Relaxed structures: La4Se3S2O2

Hydrostatic pressure was applied to La4Se3S2O2. The atoms and the lattice relaxed at each pressure.

La4Se3S2O2 (Amm2), unstable to distortion according to a learned potential, relaxed in AM05 (VASP):
{"group": "Amm2", "cell": {"a": 9.638, "b": 4.154, "c": 13.593}, "sites": [["La", "2a", 0, 0, 0.9658], ["La", "2b", 0.5, 0, 0.017], ["La", "4c", 0.2332, 0, 0.6859], ["O", "4c", 0.258, 0, 0.0954], ["S", "2a", 0, 0, 0.5792], ["S", "2b", 0.5, 0, 0.6472], ["Se", "2a", 0, 0, 0.3041], ["Se", "4c", 0.3739, 0, 0.3614]]}

La4Se3S2O2 (Amm2), unstable to distortion according to a learned potential, relaxed in PW91 (SIESTA):
{"group": "Amm2", "cell": {"a": 9.742, "b": 4.225, "c": 13.779}, "sites": [["La", "2a", 0, 0, 0.9691], ["La", "2b", 0.5, 0, 0.016], ["La", "4c", 0.2338, 0, 0.6868], ["O", "4c", 0.2559, 0, 0.0933], ["S", "2a", 0, 0, 0.5816], ["S", "2b", 0.5, 0, 0.6455], ["Se", "2a", 0, 0, 0.306], ["Se", "4c", 0.3702, 0, 0.3602]]}

La4Se3S2O2 (Amm2), at 0.5 GPa, relaxed in PBE (GPAW):
{"group": "Amm2", "cell": {"a": 9.745, "b": 4.197, "c": 13.738}, "sites": [["La", "2a", 0, 0, 0.9666], ["La", "2b", 0.5, 0, 0.0165], ["La", "4c", 0.2337, 0, 0.6856], ["O", "4c", 0.2576, 0, 0.0949], ["S", "2a", 0, 0, 0.58], ["S", "2b", 0.5, 0, 0.6464], ["Se", "2a", 0, 0, 0.3054], ["Se", "4c", 0.3739, 0, 0.3614]]}

La4Se3S2O2 (Amm2), at 0.5 GPa, relaxed in AM05 (VASP):
{"group": "Amm2", "cell": {"a": 9.555, "b": 4.159, "c": 13.52}, "sites": [["La", "2a", 0, 0, 0.9681], ["La", "2b", 0.5, 0, 0.0157], ["La", "4c", 0.2326, 0, 0.6875], ["O", "4c", 0.2557, 0, 0.0941], ["S", "2a", 0, 0, 0.5804], ["S", "2b", 0.5, 0, 0.6457], ["Se", "2a", 0, 0, 0.3049], ["Se", "4c", 0.3725, 0, 0.3603]]}

La4Se3S2O2 (Amm2), at 0.5 GPa, relaxed in PW91 (SIESTA):
{"group": "Amm2", "cell": {"a": 9.674, "b": 4.227, "c": 13.718}, "sites": [["La", "2a", 0, 0, 0.9705], ["La", "2b", 0.5, 0, 0.0151], ["La", "4c", 0.2333, 0, 0.688], ["O", "4c", 0.2543, 0, 0.0923], ["S", "2a", 0, 0, 0.5822], ["S", "2b", 0.5, 0, 0.6447], ["Se", "2a", 0, 0, 0.3063], ["Se", "4c", 0.3692, 0, 0.3597]]}

La4Se3S2O2 (Amm2), at 1 GPa, relaxed in PBE (GPAW):
{"group": "Amm2", "cell": {"a": 9.666, "b": 4.2, "c": 13.668}, "sites": [["La", "2a", 0, 0, 0.9686], ["La", "2b", 0.5, 0, 0.0155], ["La", "4c", 0.2332, 0, 0.6872], ["O", "4c", 0.2556, 0, 0.0937], ["S", "2a", 0, 0, 0.581], ["S", "2b", 0.5, 0, 0.6452], ["Se", "2a", 0, 0, 0.306], ["Se", "4c", 0.3727, 0, 0.3604]]}

La4Se3S2O2 (Amm2), at 1 GPa, relaxed in AM05 (VASP):
{"group": "Amm2", "cell": {"a": 9.474, "b": 4.164, "c": 13.454}, "sites": [["La", "2a", 0, 0, 0.9703], ["La", "2b", 0.5, 0, 0.0146], ["La", "4c", 0.2321, 0, 0.6891], ["O", "4c", 0.2535, 0, 0.0929], ["S", "2a", 0, 0, 0.5813], ["S", "2b", 0.5, 0, 0.6442], ["Se", "2a", 0, 0, 0.3056], ["Se", "4c", 0.3712, 0, 0.3594]]}

La4Se3S2O2 (Amm2), at 1 GPa, relaxed in PW91 (SIESTA):
{"group": "Amm2", "cell": {"a": 9.596, "b": 4.229, "c": 13.66}, "sites": [["La", "2a", 0, 0, 0.9714], ["La", "2b", 0.5, 0, 0.0147], ["La", "4c", 0.2325, 0, 0.6893], ["O", "4c", 0.2529, 0, 0.0916], ["S", "2a", 0, 0, 0.5821], ["S", "2b", 0.5, 0, 0.6441], ["Se", "2a", 0, 0, 0.3061], ["Se", "4c", 0.3679, 0, 0.3593]]}
